Relaxed structures: Y2RhSi3

In Y2RhSi3, one Y atom in 8 (next to 12 Si) was replaced by Ca, Hf or Ta. All runs used one cell of 24 atoms, in which the atoms and the lattice relaxed.

Y2RhSi3 (P63/mmc), relaxed in r2SCAN+D3(BJ)-ATM:
{"group": "P6_3/mmc", "cell": {"a": 8.118, "c": 7.911}, "sites": [["Rh", "4f", "1/3", "2/3", 0.0301], ["Si", "12k", 0.1672, 0.3343, 0.0002], ["Y", "2b", 0, 0, 0.25], ["Y", "6h", 0.0157, 0.5078, 0.75]]}

Ca substituting for Y (next to 12 Si) in Y2RhSi3 (P63/mmc), 1 in 8, relaxed in r2SCAN:
{"group": "P-6m2", "cell": {"a": 8.143, "c": 8.029}, "sites": [["Ca", "1b", 0, 0, 0.5], ["Rh", "2h", "1/3", "2/3", 0.2241], ["Rh", "2i", "2/3", "1/3", 0.2779], ["Si", "6n", 0.1674, 0.3347, 0.249], ["Si", "6n", 0.3354, 0.1677, 0.2472], ["Y", "1a", 0, 0, 0], ["Y", "3j", 0.5066, 0.0132, 0], ["Y", "3k", 0.014, 0.507, 0.5]]}

Ca substituting for Y (next to 12 Si) in Y2RhSi3 (P63/mmc), 1 in 8, relaxed in PBEsol:
{"group": "P-6m2", "cell": {"a": 8.115, "c": 7.841}, "sites": [["Ca", "1a", 0, 0, 0], ["Rh", "2h", "1/3", "2/3", 0.2833], ["Rh", "2i", "2/3", "1/3", 0.2149], ["Si", "6n", 0.1675, 0.335, 0.2519], ["Si", "6n", 0.3357, 0.1679, 0.2519], ["Y", "1b", 0, 0, 0.5], ["Y", "3j", 0.0175, 0.5088, 0], ["Y", "3k", 0.5084, 0.0169, 0.5]]}

Ca substituting for Y (next to 12 Si) in Y2RhSi3 (P63/mmc), 1 in 8, relaxed in r2SCAN+D3(BJ)-ATM:
{"group": "P-6m2", "cell": {"a": 8.123, "c": 7.97}, "sites": [["Ca", "1b", 0, 0, 0.5], ["Rh", "2h", "1/3", "2/3", 0.2233], ["Rh", "2i", "2/3", "1/3", 0.279], ["Si", "6n", 0.1672, 0.3344, 0.2488], ["Si", "6n", 0.3351, 0.1676, 0.2476], ["Y", "1a", 0, 0, 0], ["Y", "3j", 0.5069, 0.0139, 0], ["Y", "3k", 0.0146, 0.5073, 0.5]]}

Hf substituting for Y (next to 12 Si) in Y2RhSi3 (P63/mmc), 1 in 8, relaxed in r2SCAN:
{"group": "P-6m2", "cell": {"a": 8.115, "c": 7.81}, "sites": [["Hf", "1b", 0, 0, 0.5], ["Rh", "2h", "1/3", "2/3", 0.2208], ["Rh", "2i", "2/3", "1/3", 0.2833], ["Si", "6n", 0.1661, 0.3323, 0.2505], ["Si", "6n", 0.3317, 0.1658, 0.2587], ["Y", "1a", 0, 0, 0], ["Y", "3j", 0.5088, 0.0176, 0], ["Y", "3k", 0.018, 0.509, 0.5]]}

Hf substituting for Y (next to 12 Si) in Y2RhSi3 (P63/mmc), 1 in 8, relaxed in PBEsol:
{"group": "P-6m2", "cell": {"a": 8.09, "c": 7.641}, "sites": [["Hf", "1a", 0, 0, 0], ["Rh", "2h", "1/3", "2/3", 0.2853], ["Rh", "2i", "2/3", "1/3", 0.2116], ["Si", "6n", 0.1665, 0.3329, 0.2525], ["Si", "6n", 0.332, 0.166, 0.2387], ["Y", "1b", 0, 0, 0.5], ["Y", "3j", 0.0217, 0.5109, 0], ["Y", "3k", 0.5107, 0.0214, 0.5]]}

Hf substituting for Y (next to 12 Si) in Y2RhSi3 (P63/mmc), 1 in 8, relaxed in r2SCAN+D3(BJ)-ATM:
{"group": "P-6m2", "cell": {"a": 8.095, "c": 7.759}, "sites": [["Hf", "1b", 0, 0, 0.5], ["Rh", "2h", "1/3", "2/3", 0.2199], ["Rh", "2i", "2/3", "1/3", 0.2837], ["Si", "6n", 0.1661, 0.3321, 0.25], ["Si", "6n", 0.3314, 0.1657, 0.2592], ["Y", "1a", 0, 0, 0], ["Y", "3j", 0.5092, 0.0183, 0], ["Y", "3k", 0.0187, 0.5093, 0.5]]}

Ta substituting for Y (next to 12 Si) in Y2RhSi3 (P63/mmc), 1 in 8, relaxed in r2SCAN:
{"group": "P-6m2", "cell": {"a": 8.103, "c": 7.726}, "sites": [["Rh", "2h", "1/3", "2/3", 0.2812], ["Rh", "2i", "2/3", "1/3", 0.211], ["Si", "6n", 0.1659, 0.3318, 0.2523], ["Si", "6n", 0.3297, 0.1649, 0.2349], ["Ta", "1a", 0, 0, 0], ["Y", "1b", 0, 0, 0.5], ["Y", "3j", 0.0214, 0.5107, 0], ["Y", "3k", 0.5104, 0.0208, 0.5]]}

Ta substituting for Y (next to 12 Si) in Y2RhSi3 (P63/mmc), 1 in 8, relaxed in PBEsol:
{"group": "P-6m2", "cell": {"a": 8.079, "c": 7.56}, "sites": [["Rh", "2h", "1/3", "2/3", 0.2931], ["Rh", "2i", "2/3", "1/3", 0.2124], ["Si", "6n", 0.1649, 0.3297, 0.2684], ["Si", "6n", 0.3328, 0.1664, 0.2437], ["Ta", "1b", 0, 0, 0.5], ["Y", "1a", 0, 0, 0], ["Y", "3j", 0.0249, 0.5124, 0], ["Y", "3k", 0.5127, 0.0254, 0.5]]}

Ta substituting for Y (next to 12 Si) in Y2RhSi3 (P63/mmc), 1 in 8, relaxed in r2SCAN+D3(BJ)-ATM:
{"group": "P-6m2", "cell": {"a": 8.082, "c": 7.675}, "sites": [["Rh", "2h", "1/3", "2/3", 0.2819], ["Rh", "2i", "2/3", "1/3", 0.2107], ["Si", "6n", 0.1659, 0.3317, 0.2528], ["Si", "6n", 0.3295, 0.1648, 0.2345], ["Ta", "1a", 0, 0, 0], ["Y", "1b", 0, 0, 0.5], ["Y", "3j", 0.022, 0.511, 0], ["Y", "3k", 0.5107, 0.0215, 0.5]]}
